Relaxed structures: Sn2S2SeTe

In strained Sn2S2SeTe, one Te atom in 4 was replaced by Sb or Bi. All runs used one cell of 24 atoms, in which the atoms and the lattice normal to the strained plane relaxed.

Sn2S2SeTe (P3m1), under -0.75% of biaxial strain in the (0001) plane (on the ordered crystal's own axes), relaxed in PBE+D3(BJ) (VASP):
{"group": "P3m1", "cell": {"a": 3.764, "c": 12.251}, "sites": [["S", "1a", 0, 0, 0.5141], ["S", "1b", "1/3", "2/3", 0.7517], ["Se", "1a", 0, 0, 0.9757], ["Sn", "1b", "1/3", "2/3", 0.1077], ["Sn", "1c", "2/3", "1/3", 0.6335], ["Te", "1c", "2/3", "1/3", 0.2674]]}

Sn2S2SeTe (P3m1), under -0.75% of biaxial strain in the (0001) plane (on the ordered crystal's own axes), relaxed in PBE+D3 (CP2K):
{"group": "P3m1", "cell": {"a": 3.764, "c": 12.555}, "sites": [["S", "1a", 0, 0, 0.5154], ["S", "1b", "1/3", "2/3", 0.7515], ["Se", "1a", 0, 0, 0.9768], ["Sn", "1b", "1/3", "2/3", 0.1065], ["Sn", "1c", "2/3", "1/3", 0.6339], ["Te", "1c", "2/3", "1/3", 0.2659]]}

Sb substituting for Te in Sn2S2SeTe (P3m1), under -0.75% of biaxial strain in the (0001) plane (on the ordered crystal's own axes), 1 in 4, relaxed in PBE+D3(BJ) (VASP):
24
Lattice="-3.7643 -6.5199 0.0208 7.5285 0 0.0866 0.1443 -0.1234 12.5461" pbc="T T T"
Sn 3.571 -2.022 0.844
Sn -2.074 -5.301 1.292
Sn 1.755 -5.483 1.453
Sn 0.103 -2.122 1.582
Te -0.204 -4.609 3.402
Te 3.518 -4.438 3.583
Sb 2.989 -1.599 3.604
Te 5.782 -1.044 3.704
S -1.773 -3.346 6.462
S 1.988 -3.316 6.532
S 0.157 -0.101 6.473
S 3.855 -0.103 6.529
Sn 0.086 -4.413 7.985
Sn 3.865 -4.42 7.997
Sn 1.978 -1.156 8.019
Sn 5.753 -1.166 7.995
S -1.822 -5.468 9.433
S 1.976 -5.499 9.427
S 0.068 -2.231 9.423
S 3.861 -2.25 9.453
Se 0.016 -6.437 12.123
Se 1.888 -3.5 12.196
Se 3.769 -6.639 12.355
Se 5.875 -3.214 12.451

Sb substituting for Te in Sn2S2SeTe (P3m1), under -0.75% of biaxial strain in the (0001) plane (on the ordered crystal's own axes), 1 in 4, relaxed in PBE+D3 (CP2K):
24
Lattice="-3.7642 -6.52 0.0486 7.5287 -0.0005 0.1037 0.169 -0.1911 12.9252" pbc="T T T"
Sn 3.564 -1.995 0.896
Sn -2.083 -5.296 1.329
Sn 1.738 -5.44 1.454
Sn 0.085 -2.075 1.6
Te -0.213 -4.592 3.49
Te 3.507 -4.506 3.72
Sb 3.058 -1.637 3.702
Te 5.844 -1.057 3.893
S -1.755 -3.411 6.702
S 0.172 -0.163 6.698
S 2.012 -3.386 6.779
S 3.877 -0.167 6.758
Sn 0.103 -4.47 8.257
Sn 3.881 -4.476 8.282
Sn 1.998 -1.213 8.277
Sn 5.768 -1.222 8.262
S -1.807 -5.518 9.738
S 1.988 -5.55 9.743
S 0.081 -2.276 9.711
S 3.878 -2.297 9.751
Se 0.011 -6.511 12.515
Se 1.922 -3.539 12.589
Se 3.785 -6.699 12.76
Se 5.887 -3.27 12.873

Bi substituting for Te in Sn2S2SeTe (P3m1), under -0.75% of biaxial strain in the (0001) plane (on the ordered crystal's own axes), 1 in 4, relaxed in PBE+D3(BJ) (VASP):
24
Lattice="-3.7643 -6.5199 0.0301 7.5285 0 0.0754 0.1256 -0.1305 12.5607" pbc="T T T"
Sn 3.537 -1.998 0.949
Sn -2.074 -5.207 1.209
Sn 1.741 -5.504 1.513
Sn 0.098 -2.128 1.536
Te -0.297 -4.709 3.419
Te 3.553 -4.463 3.545
Te 5.77 -1.121 3.697
Bi 2.867 -1.531 3.813
S -1.795 -3.338 6.485
S 1.976 -3.304 6.547
S 0.146 -0.1 6.493
S 3.836 -0.105 6.549
Sn 0.065 -4.401 8.021
Sn 3.855 -4.415 8.011
Sn 5.742 -1.166 8.012
Sn 1.961 -1.149 8.055
S 1.973 -5.496 9.446
S -1.844 -5.46 9.47
S 0.056 -2.218 9.459
S 3.847 -2.248 9.471
Se -0.007 -6.447 12.157
Se 1.884 -3.531 12.244
Se 5.814 -3.132 12.406
Se 7.527 -0.129 12.369

Bi substituting for Te in Sn2S2SeTe (P3m1), under -0.75% of biaxial strain in the (0001) plane (on the ordered crystal's own axes), 1 in 4, relaxed in PBE+D3 (CP2K):
24
Lattice="-3.7642 -6.52 0.0533 7.5287 -0.0003 0.0916 0.1488 -0.1875 13.0053" pbc="T T T"
Sn 3.564 -1.974 1.013
Sn -2.099 -5.286 1.258
Sn 1.706 -5.4 1.415
Sn 0.095 -2.05 1.528
Te -0.319 -4.66 3.523
Te 3.53 -4.627 3.738
Bi 3.082 -1.564 3.952
Te 5.973 -1.144 3.993
S -1.807 -3.389 6.767
S 1.98 -3.351 6.838
S 3.83 -0.159 6.816
S 0.143 -0.139 6.777
Sn 3.846 -4.453 8.347
Sn 0.06 -4.439 8.324
Sn 5.734 -1.206 8.321
Sn 1.96 -1.191 8.364
S -1.841 -5.495 9.817
S 1.954 -5.532 9.8
S 0.044 -2.253 9.788
S 3.847 -2.276 9.818
Se -0.032 -6.534 12.585
Se 1.953 -3.513 12.656
Se 3.73 -6.702 12.803
Se 5.84 -3.232 12.931
